Relaxed structures: GaAl2N3

Films of GaAl2N3 with (11-20) faces were cut to different thicknesses. Each has the bulk's composition, and bare surfaces. Indices refer to the conventional cell of the ordered crystal (P3m1). On the cubic axes of the simpler crystal in which Al and Ga aren't told apart, (11-20) is of the type {110}. The in-plane lattice was held at the bulk's, and all atoms relaxed.

The (11-20) surface of GaAl2N3 (P3m1), 4.7 Å film, relaxed in PBEsol (VASP):
18
Lattice="7.6501 0 0 0 5.4109 0 0 0 16.124" pbc="T T F"
N 6.937 4.464 6.417
N 4.407 0.826 6.525
N 1.92 2.648 6.507
Ga 0.097 2.835 6.639
Al 2.635 1.008 6.682
Al 5.161 4.618 6.672
N 6.932 1.747 8.062
Al 5.052 1.752 8.062
N 4.433 3.545 8.062
Al 2.54 3.564 8.062
N 1.891 5.343 8.062
Ga 7.602 5.361 8.062
Al 2.635 1.008 9.442
Ga 0.097 2.835 9.485
Al 5.161 4.618 9.452
N 4.407 0.826 9.599
N 1.92 2.648 9.617
N 6.937 4.464 9.707

The (11-20) surface of GaAl2N3 (P3m1), 6.2 Å film, relaxed in PBEsol (VASP):
24
Lattice="7.6501 0 0 0 5.4109 0 0 0 17.686" pbc="T T F"
N 6.942 4.469 6.422
N 4.41 0.831 6.542
N 1.915 2.646 6.525
Al 2.645 1.02 6.728
Ga 0.098 2.843 6.684
Al 5.176 4.634 6.726
Al 5.064 1.781 7.999
N 6.941 1.763 8.047
Al 2.548 3.582 8.008
Ga 7.629 5.381 7.983
N 4.44 3.566 8.063
N 1.917 5.362 8.064
N 4.44 0.861 9.623
N 1.917 2.657 9.622
N 6.941 4.468 9.639
Al 2.548 0.876 9.678
Ga 7.629 2.675 9.703
Al 5.064 4.486 9.687
Ga 0.098 0.137 11.002
Al 5.176 1.929 10.96
Al 2.645 3.726 10.958
N 4.41 3.536 11.144
N 1.915 5.352 11.161
N 6.942 1.763 11.264

The (11-20) surface of GaAl2N3 (P3m1), 7.8 Å film, relaxed in PBEsol (VASP):
30
Lattice="7.6501 0 0 0 5.4109 0 0 0 19.248" pbc="T T F"
N 6.946 4.48 6.412
N 4.416 0.837 6.548
N 1.924 2.656 6.526
Al 2.651 1.027 6.722
Ga 0.107 2.857 6.662
Al 5.18 4.64 6.712
Al 5.065 1.779 8.026
N 6.946 1.769 8.031
Al 2.55 3.582 8.029
Ga 7.625 5.381 7.999
N 4.443 3.569 8.06
N 1.916 5.365 8.062
Al 2.545 0.877 9.624
N 4.45 0.885 9.624
N 1.949 2.685 9.624
Ga 7.641 2.677 9.624
Al 5.064 4.49 9.624
N 6.953 4.49 9.624
Al 5.065 1.779 11.222
N 6.946 1.769 11.217
Al 2.55 3.582 11.219
N 4.443 3.569 11.188
N 1.916 5.365 11.186
Ga 7.625 5.381 11.249
Al 2.651 1.027 12.526
Al 5.18 4.64 12.536
Ga 0.107 2.857 12.586
N 4.416 0.837 12.7
N 1.924 2.656 12.722
N 6.946 4.48 12.836

The (11-20) surface of GaAl2N3 (P3m1), 9.4 Å film, relaxed in PBEsol (VASP):
36
Lattice="7.6501 0 0 0 5.4109 0 0 0 20.81" pbc="T T F"
N 6.948 4.483 6.409
N 1.927 2.661 6.53
N 4.418 0.841 6.551
Al 2.654 1.032 6.727
Ga 0.109 2.861 6.662
Al 5.183 4.643 6.718
Al 5.07 1.785 8.022
N 6.949 1.774 8.027
Al 2.555 3.589 8.029
Ga 7.631 5.39 7.985
N 4.447 3.574 8.066
N 1.92 5.37 8.065
Al 2.548 0.879 9.641
N 4.449 0.884 9.623
N 1.944 2.683 9.623
Ga 7.639 2.679 9.635
Al 5.066 4.492 9.645
N 6.955 4.49 9.609
Al 5.066 1.787 11.165
N 6.955 1.785 11.201
Al 2.548 3.585 11.169
N 4.449 3.589 11.187
N 1.944 5.388 11.187
Ga 7.639 5.384 11.175
N 4.447 0.869 12.744
N 1.92 2.665 12.745
Al 2.555 0.883 12.781
Ga 7.631 2.684 12.825
Al 5.07 4.491 12.788
N 6.949 4.479 12.783
Ga 0.109 0.156 14.148
Al 5.183 1.937 14.092
Al 2.654 3.738 14.083
N 4.418 3.546 14.259
N 1.927 5.366 14.28
N 6.948 1.777 14.401
